Relaxed structures: Sc4SiAsS2

One point defect at a time was put into Sc4SiAsS2: Si vacancy; As-on-S antisite (site 2 of 2); As vacancy. The perfect cell has 32 atoms. Its lattice was held, and the atoms relaxed.

Sc4SiAsS2 (P2/m), relaxed in r2SCAN:
{"group": "P2/m", "cell": {"a": 6.562, "b": 3.774, "c": 6.581, "beta": 109.35}, "sites": [["As", "1e", 0.5, 0.5, 0], ["S", "1f", 0, 0.5, 0.5], ["S", "1g", 0.5, 0, 0.5], ["Sc", "2m", 0.2465, 0, 0.7528], ["Sc", "2n", 0.2465, 0.5, 0.2479], ["Si", "1a", 0, 0, 0]]}

Sc4SiAsS2 (P2/m), relaxed in PBEsol:
{"group": "P2/m", "cell": {"a": 6.476, "b": 3.721, "c": 6.496, "beta": 109.32}, "sites": [["As", "1e", 0.5, 0.5, 0], ["S", "1f", 0, 0.5, 0.5], ["S", "1g", 0.5, 0, 0.5], ["Sc", "2m", 0.2463, 0, 0.7489], ["Sc", "2n", 0.2487, 0.5, 0.252], ["Si", "1a", 0, 0, 0]]}

A neutral Si vacancy in Sc4SiAsS2 (P2/m), 32-atom cell, relaxed in r2SCAN:
{"group": "C2/m", "cell": {"a": 13.124, "b": 15.098, "c": 7.6, "beta": 125.21}, "sites": [["As", "8j", 0.2475, 0.1239, 0], ["S", "2c", 0, 0, 0.5], ["S", "2d", 0, 0.5, 0.5], ["S", "4h", 0, 0.249, 0.5], ["S", "8j", 0.2481, 0.1239, 0.4969], ["Sc", "4i", 0.2427, 0.5, 0.7407], ["Sc", "4i", 0.2471, 0.5, 0.2471], ["Sc", "8j", 0.0008, 0.3756, 0.2487], ["Sc", "8j", 0.0014, 0.1294, 0.254], ["Sc", "8j", 0.2456, 0.2499, 0.2466], ["Si", "2b", 0, 0.5, 0], ["Si", "4g", 0, 0.2492, 0]]}

A neutral Si vacancy in Sc4SiAsS2 (P2/m), 32-atom cell, relaxed in PBEsol:
{"group": "C2/m", "cell": {"a": 12.951, "b": 14.885, "c": 7.503, "beta": 125.21}, "sites": [["As", "8j", 0.2479, 0.1241, 0.9998], ["S", "2c", 0, 0, 0.5], ["S", "2d", 0, 0.5, 0.5], ["S", "4h", 0, 0.2489, 0.5], ["S", "8j", 0.2484, 0.1241, 0.4972], ["Sc", "4i", 0.2424, 0.5, 0.7389], ["Sc", "4i", 0.2493, 0.5, 0.2516], ["Sc", "8j", 0.0019, 0.3757, 0.2534], ["Sc", "8j", 0.0021, 0.1289, 0.2563], ["Sc", "8j", 0.2475, 0.2497, 0.2507], ["Si", "2b", 0, 0.5, 0], ["Si", "4g", 0, 0.2497, 0]]}

A neutral As-on-S antisite (site 2 of 2) in Sc4SiAsS2 (P2/m), 32-atom cell, relaxed in r2SCAN:
{"group": "C2/m", "cell": {"a": 13.124, "b": 15.098, "c": 7.6, "beta": 125.21}, "sites": [["As", "2c", 0, 0, 0.5], ["As", "8j", 0.2495, 0.3748, 0.9987], ["S", "2d", 0, 0.5, 0.5], ["S", "4h", 0, 0.251, 0.5], ["S", "8j", 0.249, 0.3744, 0.5003], ["Sc", "4i", 0.2464, 0, 0.2468], ["Sc", "4i", 0.2476, 0.5, 0.2483], ["Sc", "8j", 0.0007, 0.3752, 0.2486], ["Sc", "8j", 0.001, 0.1257, 0.2485], ["Sc", "8j", 0.247, 0.25, 0.247], ["Si", "2a", 0, 0, 0], ["Si", "2b", 0, 0.5, 0], ["Si", "4g", 0, 0.251, 0]]}

A neutral As-on-S antisite (site 2 of 2) in Sc4SiAsS2 (P2/m), 32-atom cell, relaxed in PBEsol:
{"group": "C2/m", "cell": {"a": 12.951, "b": 14.885, "c": 7.503, "beta": 125.21}, "sites": [["As", "2c", 0, 0, 0.5], ["As", "8j", 0.2497, 0.3749, 0.999], ["S", "2d", 0, 0.5, 0.5], ["S", "4h", 0, 0.2507, 0.5], ["S", "8j", 0.2492, 0.3745, 0.5003], ["Sc", "4i", 0.248, 0.5, 0.2508], ["Sc", "4i", 0.2483, 0, 0.2507], ["Sc", "8j", 0.0016, 0.3754, 0.2532], ["Sc", "8j", 0.0019, 0.1265, 0.2509], ["Sc", "8j", 0.249, 0.2501, 0.2508], ["Si", "2a", 0, 0, 0], ["Si", "2b", 0, 0.5, 0], ["Si", "4g", 0, 0.2516, 0]]}

A neutral As vacancy in Sc4SiAsS2 (P2/m), 32-atom cell, relaxed in r2SCAN:
{"group": "C2/m", "cell": {"a": 13.124, "b": 15.098, "c": 7.6, "beta": 125.21}, "sites": [["As", "2b", 0, 0.5, 0], ["As", "4g", 0, 0.2479, 0], ["S", "2c", 0, 0, 0.5], ["S", "2d", 0, 0.5, 0.5], ["S", "4h", 0, 0.2485, 0.5], ["S", "8j", 0.2489, 0.1243, 0.4982], ["Sc", "4i", 0.245, 0.5, 0.7456], ["Sc", "4i", 0.2485, 0, 0.752], ["Sc", "8j", 0.0021, 0.1263, 0.7462], ["Sc", "8j", 0.0029, 0.3749, 0.7528], ["Sc", "8j", 0.2494, 0.2498, 0.2464], ["Si", "8j", 0.248, 0.124, 0.0003]]}

A neutral As vacancy in Sc4SiAsS2 (P2/m), 32-atom cell, relaxed in PBEsol:
{"group": "C2/m", "cell": {"a": 12.951, "b": 14.885, "c": 7.503, "beta": 125.21}, "sites": [["As", "2b", 0, 0.5, 0], ["As", "4g", 0, 0.2481, 0], ["S", "2c", 0, 0, 0.5], ["S", "2d", 0, 0.5, 0.5], ["S", "4h", 0, 0.2482, 0.5], ["S", "8j", 0.2492, 0.1245, 0.4986], ["Sc", "4i", 0.2443, 0.5, 0.7424], ["Sc", "4i", 0.2474, 0, 0.7471], ["Sc", "8j", 0.0006, 0.126, 0.7434], ["Sc", "8j", 0.0008, 0.3749, 0.7485], ["Sc", "8j", 0.2497, 0.2504, 0.7492], ["Si", "8j", 0.2483, 0.124, 0.0002]]}
